Y2Pd2BiSb (R3m)

This crystal was derived from Y2Ni2BiSb (R3m; itself made from YNiSb by substitution) by replacing Ni by Pd.

We optimised the atoms and lattice with plane-wave PBEsol in VASP, keeping the symmetry. For comparison we relaxed it with the machine-learned potential PET-OMat-S.

Computing times, on virtual CPUs of a shared server
Method | k-points | One run
PBEsol (VASP) | 7×7×7 | 2.7 min on 1 CPU
PET-OMat-S | n/a | under 1 s on 1 CPU
One run is the wall time to compute the 6-atom cell from scratch, at fixed geometry with those k-points, plus any analysis of its bands, orbitals and charges, which differs between methods.

Spin-orbit coupling is left out of the properties listed below, though the crystal holds Bi.

The crystal is trigonal (R3m). Its primitive cell in POSCAR format:
Y2Pd2BiSb
1.0
-4.643 0 0
-2.3215 4.021 0
2.3215 -1.3403 -7.5879
Pd Y Sb Bi
2 2 1 1
Direct
0.8731 0.8731 0.6192
0.3772 0.3772 0.1316
0.2491 0.2491 0.7474
0.7508 0.7508 0.2523
0.5001 0.5001 0.5004
0.9997 0.9997 0.9992

At 0 K, PET-OMat-S finds no imaginary vibration in a supercell of 48 atoms.

Band gap (eV): PBEsol gives 0.18
Formation energy (eV/atom): PBEsol gives −1.066, PET-OMat-S gives −1.021
Volume per atom (Å³): PBEsol gives 23.61, PET-OMat-S gives 24.71
Bulk modulus (GPa): PET-OMat-S gives 82